Relaxed structures: YAu4Zn3

Films of YAu4Zn3 with (10-10) faces were cut to different thicknesses. Each has the bulk's composition, and bare surfaces. Indices refer to the conventional cell of the ordered crystal (R-3m). The in-plane lattice was held at the bulk's, and all atoms relaxed.

The (10-10) surface of YAu4Zn3 (R-3m), 3.8 Å film, relaxed in PBEsol:
24
Lattice="4.3977 0 0 0 25.0928 0 0 0 15.5402" pbc="T T F"
Au 2.199 2.508 5.855
Au 2.199 7.618 6.092
Zn 2.199 22.539 6.416
Zn 2.199 10.23 6.472
Au 2.199 19.85 6.64
Zn 2.199 5.109 6.666
Au 2.199 13.369 6.892
Au 0 11.426 7.195
Zn 0 2.768 7.269
Au 0 23.573 7.634
Y 2.199 0.39 7.735
Y 0 8.364 7.77
Y 2.199 16.338 7.806
Zn 0 20.911 7.77
Au 0 18.249 7.906
Au 0 5.303 8.345
Zn 0 13.961 8.271
Au 2.199 3.359 8.648
Zn 2.199 11.619 8.874
Au 2.199 21.971 8.9
Zn 2.199 6.499 9.068
Zn 2.199 19.282 9.124
Au 2.199 9.111 9.448
Au 2.199 14.221 9.685

The (10-10) surface of YAu4Zn3 (R-3m), 5.1 Å film, relaxed in PBEsol:
32
Lattice="4.3977 0 0 0 25.0928 0 0 0 16.8102" pbc="T T F"
Au 2.199 0.834 6.822
Au 2.199 13.468 6.798
Au 2.199 20.077 6.784
Au 2.199 6.49 6.914
Au 0 11.769 6.934
Zn 0 21.329 6.866
Au 0 4.81 7.011
Y 2.199 16.623 6.983
Zn 2.199 3.518 7.118
Zn 0 2.093 7.285
Zn 2.199 10.647 7.261
Zn 2.199 22.718 7.326
Au 0 24.191 7.325
Y 0 8.392 7.372
Au 0 18.447 7.447
Zn 0 14.49 7.615
Zn 2.199 18.967 9.195
Au 2.199 15.01 9.363
Y 2.199 25.065 9.438
Zn 2.199 6.271 9.526
Au 2.199 9.266 9.485
Zn 0 10.739 9.484
Zn 0 22.81 9.55
Zn 0 4.846 9.692
Au 2.199 3.555 9.8
Y 0 16.834 9.828
Au 0 1.875 9.896
Zn 2.199 12.128 9.944
Au 2.199 21.688 9.876
Au 0 7.53 9.988
Au 0 13.38 10.027
Au 0 19.989 10.013

The (10-10) surface of YAu4Zn3 (R-3m), 6.4 Å film, relaxed in PBEsol:
40
Lattice="4.3977 0 0 0 25.0928 0 0 0 18.0803" pbc="T T F"
Au 2.199 6.385 6.191
Au 2.199 1.042 6.335
Zn 2.199 3.672 6.283
Zn 2.199 11.698 6.575
Zn 2.199 23.105 6.658
Au 2.199 14.264 6.899
Au 2.199 20.433 7.008
Au 0 24.448 6.955
Zn 0 2.013 7.438
Au 0 4.662 7.366
Y 2.199 17.233 7.407
Y 0 7.84 7.565
Zn 0 21.845 7.568
Au 0 11.534 7.926
Zn 0 15.069 7.991
Au 0 18.996 8.073
Au 2.199 9.637 8.353
Zn 2.199 5.655 8.601
Au 2.199 2.927 8.809
Y 2.199 0 9.04
Zn 2.199 12.546 9.04
Au 2.199 22.166 9.272
Zn 2.199 19.438 9.479
Au 2.199 15.456 9.727
Au 0 6.097 10.007
Zn 0 10.024 10.089
Au 0 13.558 10.155
Zn 0 3.248 10.512
Y 0 17.253 10.515
Zn 0 23.079 10.642
Y 2.199 7.859 10.674
Au 0 20.43 10.714
Au 0 0.644 11.126
Au 2.199 4.66 11.072
Au 2.199 10.828 11.182
Zn 2.199 1.988 11.423
Zn 2.199 13.395 11.505
Au 2.199 24.051 11.745
Zn 2.199 21.421 11.798
Au 2.199 18.708 11.889
